Relaxed structures: Mg2ZnO3

The amount of Al in Mg2ZnO3 was varied, by putting it in place of one Zn atom in cells of 48 and 24 atoms. In each cell the atoms and the lattice relaxed.

Al substituting for Zn in Mg2ZnO3 (P-3m1), 12.5% Al, relaxed in LDA (Quantum ESPRESSO):
{"group": "P3m1", "cell": {"a": 5.927, "c": 14.5}, "sites": [["Al", "1a", 0, 0, 0.4127], ["Mg", "1a", 0, 0, 0.9178], ["Mg", "1b", "1/3", "2/3", 0.0826], ["Mg", "1c", "2/3", "1/3", 0.2509], ["Mg", "1c", "2/3", "1/3", 0.7521], ["Mg", "3d", 0, 0.5, 0.9175], ["Mg", "3d", 0.1664, 0.3327, 0.7523], ["Mg", "3d", 0.1676, 0.3353, 0.2473], ["Mg", "3d", 0.3337, 0.1668, 0.0829], ["O", "1a", 0, 0, 0.1648], ["O", "1a", 0, 0, 0.6712], ["O", "1b", "1/3", "2/3", 0.3276], ["O", "1b", "1/3", "2/3", 0.8353], ["O", "1c", "2/3", "1/3", 0.0006], ["O", "1c", "2/3", "1/3", 0.4996], ["O", "3d", 0.0008, 0.5004, 0.6709], ["O", "3d", 0.152, 0.3041, 0.4903], ["O", "3d", 0.167, 0.3339, 0.0008], ["O", "3d", 0.313, 0.1565, 0.3321], ["O", "3d", 0.3334, 0.1667, 0.8354], ["O", "3d", 0.5011, 0.0023, 0.1667], ["Zn", "1b", "1/3", "2/3", 0.5876], ["Zn", "3d", 0.0039, 0.502, 0.4175], ["Zn", "3d", 0.3334, 0.1667, 0.5854]]}

Al substituting for Zn in Mg2ZnO3 (P-3m1), 25% Al, relaxed in LDA (Quantum ESPRESSO):
24
Lattice="1.4655 -2.5383 0 1.4655 2.5383 0 0 0 30.7568" pbc="T T T"
Mg 1.465 0.846 0.829
O 1.465 -0.846 2.046
Mg 0 0 3.235
O 1.465 0.846 4.441
Al 1.465 -0.846 5.769
O 0 0 6.418
Zn 1.465 0.846 9.757
O 1.465 -0.846 11.07
Mg 0 0 12.229
O 1.465 0.846 13.448
Mg 1.465 -0.846 14.637
O 0 0 15.855
Mg 1.465 0.846 17.044
O 1.465 -0.846 18.262
Mg 0 0 19.452
O 1.465 0.846 20.644
Zn 1.465 -0.846 21.879
O 0 0 23.129
Zn 1.465 0.846 24.352
O 1.465 -0.846 25.614
Mg 0 0 26.776
O 1.465 0.846 27.994
Mg 1.465 -0.846 29.181
O 0 0 30.398
